Computed properties of Nb3VSn2 (Amm2)

Nb3VSn2 was built from Nb2Sn (I4/mmm) by replacing 25% of the Nb by Hf in an ordered pattern, then replacing Hf by V.

How was it computed?
The geometry is from r2SCAN (our DFT code, 500 eV cutoff) under symmetry constraints. Values from PBEsol (our DFT code), the machine-learned potential PET-OMat-S and SCAN+rVV10 (VASP) follow a separate relaxation.

Computing times, on virtual CPUs of a shared AMD EPYC server
Method | k-points | One run
r2SCAN (our DFT code) | 8×8×8 | 1.7 min on 1 CPU
PBEsol (our DFT code) | 8×8×8 | 70 s on 1 CPU
LAK (VASP) | 8×8×8 | not given
SCAN+rVV10 (VASP) | 8×8×8 | not given
PET-OMat-S | n/a | under 1 s on 1 CPU
One run is the wall time to compute the 6-atom cell from scratch, at fixed geometry with those k-points, plus any analysis of its bands, orbitals and charges, which differs between methods.

SCAN+rVV10 is the meta-GGA SCAN with nonlocal correlation for dispersion forces. The density of states is a broadened average over interpolated bands, and can be 20% or more from the value at the Fermi level itself.

Where are the atoms?
The crystal is orthorhombic, Amm2 (No. 38), with a = 4.933 Å, b = 4.939 Å, c = 9.040 Å. Its sites are V 2b (1/2, 0, 0.822); Nb 2a (0, 0, 0.328), 2a (0, 0, 0.676), 2b (1/2, 0, 0.176); Sn 2a (0, 0, 0.998), 2b (1/2, 0, 0.500).

What is known of its stability?
At 0 K, r2SCAN finds no imaginary vibration at the zone centre.

What does the calculation predict?
Property | r2SCAN | PBEsol | PET-OMat-S | SCAN+rVV10
Formation energy (eV/atom) | −0.135 | −0.151 | −0.099 | −0.189
Volume per atom (Å³) | 18.36 | 17.94 | 18.66 | 18.09
Bulk modulus (GPa) | n/a | 163 | 145 | n/a
Density of states at E_F (states/eV per atom) | 0.48 | 0.57 | n/a | 0.47
Shear modulus (GPa) | n/a | 82 | 70 | n/a
Debye temperature from elasticity (K) | n/a | 387 | 361 | n/a
Highest phonon at Γ (cm⁻¹) | 230 | n/a | 221 | n/a

It has no band gap in r2SCAN, and the states at the Fermi level are mainly Nb d and V d.